Relaxed structures: NbN

Biaxial strain was applied to NbN in the (100) plane. Positive strain is tensile. The atoms and the rest of the lattice relaxed, so that the only stress is the imposed one.

NbN (I41md), -2% biaxial strain in the (100) plane, relaxed in PBE (VASP):
{"group": "Imm2", "cell": {"a": 2.852, "b": 2.936, "c": 10.124}, "sites": [["N", "2a", 0, 0, 0.3322], ["N", "2b", 0, 0.5, 0.0822], ["Nb", "2a", 0, 0, 0.7504], ["Nb", "2b", 0, 0.5, 0.5005]]}

NbN (I41md), -1% biaxial strain in the (100) plane, relaxed in PBE (VASP):
{"group": "Imm2", "cell": {"a": 2.881, "b": 2.923, "c": 10.228}, "sites": [["N", "2a", 0, 0, 0.3322], ["N", "2b", 0, 0.5, 0.0822], ["Nb", "2a", 0, 0, 0.7504], ["Nb", "2b", 0, 0.5, 0.5005]]}

NbN (I41md), +1% biaxial strain in the (100) plane, relaxed in PBE (VASP):
{"group": "Imm2", "cell": {"a": 2.899, "b": 2.939, "c": 10.434}, "sites": [["N", "2a", 0, 0, 0.918], ["N", "2b", 0, 0.5, 0.1678], ["Nb", "2a", 0, 0, 0.4995], ["Nb", "2b", 0, 0.5, 0.7494]]}

NbN (I41md), +2% biaxial strain in the (100) plane, relaxed in PBE (VASP):
{"group": "Imm2", "cell": {"a": 2.888, "b": 2.968, "c": 10.538}, "sites": [["N", "2a", 0, 0, 0.1678], ["N", "2b", 0, 0.5, 0.9183], ["Nb", "2a", 0, 0, 0.7493], ["Nb", "2b", 0, 0.5, 0.4994]]}

NbN (I41md), +2% biaxial strain in the (100) plane, other dimensions held, relaxed in PBE (VASP):
{"group": "Imm2", "cell": {"a": 2.91, "b": 2.968, "c": 10.538}, "sites": [["N", "2a", 0, 0, 0.1679], ["N", "2b", 0, 0.5, 0.9182], ["Nb", "2a", 0, 0, 0.7492], ["Nb", "2b", 0, 0.5, 0.4993]]}
